Relaxed structures: Zn18Te17Cl

A second Cl atom was put on Te sites at different distances from the first, in Cl-doped ZnTe. All runs used one cell of 36 atoms, in which the atoms and the lattice relaxed.

Zn18Te17Cl (R3m), spin-polarized, relaxed in PBEsol:
{"group": "R3m", "cell": {"a": 12.873, "c": 21.0}, "sites": [["Cl", "3a", 0, 0, 0.0131], ["Te", "3a", 0, 0, 0.3472], ["Te", "3a", 0, 0, 0.6821], ["Te", "9b", 0.2204, 0.1102, 0.1788], ["Te", "9b", 0.2215, 0.1108, 0.5145], ["Te", "9b", 0.2219, 0.4438, 0.5159], ["Te", "18c", 0.0001, 0.3347, 0.6806], ["Zn", "3a", 0, 0, 0.2224], ["Zn", "3a", 0, 0, 0.557], ["Zn", "3a", 0, 0, 0.8868], ["Zn", "9b", 0.2213, 0.1106, 0.0537], ["Zn", "9b", 0.2214, 0.1107, 0.3896], ["Zn", "9b", 0.2221, 0.4442, 0.3898], ["Zn", "18c", 0.0004, 0.3316, 0.2218]]}

Zn9Te8Cl (Cm), close pair, relaxed in PBEsol:
{"group": "Cm", "cell": {"a": 16.132, "b": 12.653, "c": 10.063, "beta": 104.61}, "sites": [["Cl", "2a", 0.0633, 0, 0.6911], ["Cl", "2a", 0.1942, 0.5, 0.5503], ["Te", "2a", 0.0612, 0, 0.2837], ["Te", "2a", 0.1798, 0.5, 0.9692], ["Te", "2a", 0.3495, 0, 0.3246], ["Te", "2a", 0.4043, 0, 0.9234], ["Te", "4b", 0.017, 0.3223, 0.6494], ["Te", "4b", 0.062, 0.3316, 0.2525], ["Te", "4b", 0.1885, 0.1685, 0.9994], ["Te", "4b", 0.2429, 0.1698, 0.5969], ["Te", "4b", 0.3452, 0.3428, 0.3211], ["Te", "4b", 0.4083, 0.3425, 0.9257], ["Zn", "2a", 0.0555, 0.5, 0.098], ["Zn", "2a", 0.1018, 0.5, 0.7049], ["Zn", "2a", 0.217, 0, 0.4334], ["Zn", "2a", 0.2848, 0, 0.0586], ["Zn", "2a", 0.3818, 0.5, 0.5055], ["Zn", "2a", 0.3968, 0.5, 0.7441], ["Zn", "4b", 0.0576, 0.154, 0.1141], ["Zn", "4b", 0.1286, 0.1686, 0.7362], ["Zn", "4b", 0.2119, 0.3247, 0.422], ["Zn", "4b", 0.2835, 0.3403, 0.0515], ["Zn", "4b", 0.3936, 0.1725, 0.777], ["Zn", "4b", 0.4408, 0.1727, 0.386]]}

Zn9Te8Cl (Cm), middle pair, relaxed in PBEsol:
{"group": "Cm", "cell": {"a": 15.814, "b": 12.85, "c": 10.192, "beta": 105.4}, "sites": [["Cl", "2a", 0.0133, 0, 0.6525], ["Cl", "2a", 0.4042, 0, 0.9298], ["Te", "2a", 0.0691, 0, 0.2639], ["Te", "2a", 0.1801, 0.5, 0.9852], ["Te", "2a", 0.238, 0.5, 0.5975], ["Te", "2a", 0.3497, 0, 0.3153], ["Te", "4b", 0.0129, 0.3344, 0.6555], ["Te", "4b", 0.0685, 0.3322, 0.2621], ["Te", "4b", 0.1821, 0.1667, 0.9805], ["Te", "4b", 0.2333, 0.1635, 0.5978], ["Te", "4b", 0.3479, 0.3344, 0.323], ["Te", "4b", 0.4042, 0.3318, 0.9316], ["Zn", "2a", 0.0574, 0.5, 0.114], ["Zn", "2a", 0.1126, 0.5, 0.721], ["Zn", "2a", 0.2235, 0, 0.4393], ["Zn", "2a", 0.2768, 0, 0.0538], ["Zn", "2a", 0.3902, 0.5, 0.7798], ["Zn", "2a", 0.4456, 0.5, 0.3941], ["Zn", "4b", 0.0587, 0.1655, 0.11], ["Zn", "4b", 0.1059, 0.1641, 0.7192], ["Zn", "4b", 0.2217, 0.3321, 0.4456], ["Zn", "4b", 0.2788, 0.3336, 0.0583], ["Zn", "4b", 0.3863, 0.166, 0.7775], ["Zn", "4b", 0.4445, 0.1675, 0.3908]]}

Zn9Te8Cl (R3m), far pair, relaxed in PBEsol:
{"group": "R3m", "cell": {"a": 12.851, "c": 20.965}, "sites": [["Cl", "3a", 0, 0, 0.0123], ["Cl", "3a", 0, 0, 0.682], ["Te", "3a", 0, 0, 0.3492], ["Te", "9b", 0.2198, 0.1099, 0.1796], ["Te", "9b", 0.2215, 0.1108, 0.8469], ["Te", "9b", 0.2217, 0.1108, 0.516], ["Te", "18c", 0.0017, 0.3345, 0.6803], ["Zn", "3a", 0, 0, 0.2244], ["Zn", "3a", 0, 0, 0.5565], ["Zn", "3a", 0, 0, 0.8876], ["Zn", "9b", 0.2193, 0.1097, 0.0547], ["Zn", "9b", 0.221, 0.1105, 0.7212], ["Zn", "9b", 0.2219, 0.4439, 0.0573], ["Zn", "18c", 0.0017, 0.3336, 0.8882]]}
